Relaxed structures: BeSiN2

The Be and Si atoms of BeSiN2 were arranged in different patterns on the sites that they share. All patterns used one cell of 16 atoms with 8 of these sites, and the atoms and the lattice relaxed.

BeSiN2 (Pmn21), relaxed in r2SCAN (VASP):
{"group": "Pmn2_1", "cell": {"a": 2.875, "b": 5.062, "c": 4.673}, "sites": [["Be", "2a", 0, 0.939, 0.0154], ["N", "2a", 0, 0.5681, 0.8658], ["N", "2a", 0, 0.9209, 0.3848], ["Si", "2a", 0, 0.6056, 0.4872]]}

BeSiN2 (Pmn21), relaxed in PBEsol (VASP):
{"group": "Pmn2_1", "cell": {"a": 2.88, "b": 5.025, "c": 4.679}, "sites": [["Be", "2a", 0, 0.9333, 0.012], ["N", "2a", 0, 0.5719, 0.8699], ["N", "2a", 0, 0.9242, 0.3821], ["Si", "2a", 0, 0.6071, 0.4893]]}

BeSiN2 (P3m1), relaxed in r2SCAN (VASP):
{"group": "P3m1", "cell": {"a": 2.878, "c": 4.697}, "sites": [["Be", "1b", "1/3", "2/3", 0.0192], ["N", "1a", 0, 0, 0.1245], ["N", "1b", "1/3", "2/3", 0.6217], ["Si", "1a", 0, 0, 0.4813]]}

BeSiN2 (P3m1), relaxed in PBEsol (VASP):
{"group": "P3m1", "cell": {"a": 2.88, "c": 4.687}, "sites": [["Be", "1b", "1/3", "2/3", 0.0174], ["N", "1a", 0, 0, 0.1227], ["N", "1b", "1/3", "2/3", 0.6251], ["Si", "1a", 0, 0, 0.4815]]}

BeSiN2 (Pca21), relaxed in PBEsol (VASP):
{"group": "Pca2_1", "cell": {"a": 4.981, "b": 5.832, "c": 4.684}, "sites": [["Be", "4a", 0.0974, 0.395, 0.0125], ["N", "4a", 0.0824, 0.3785, 0.3793], ["N", "4a", 0.0929, 0.8858, 0.3696], ["Si", "4a", 0.0713, 0.8599, 0.9919]]}
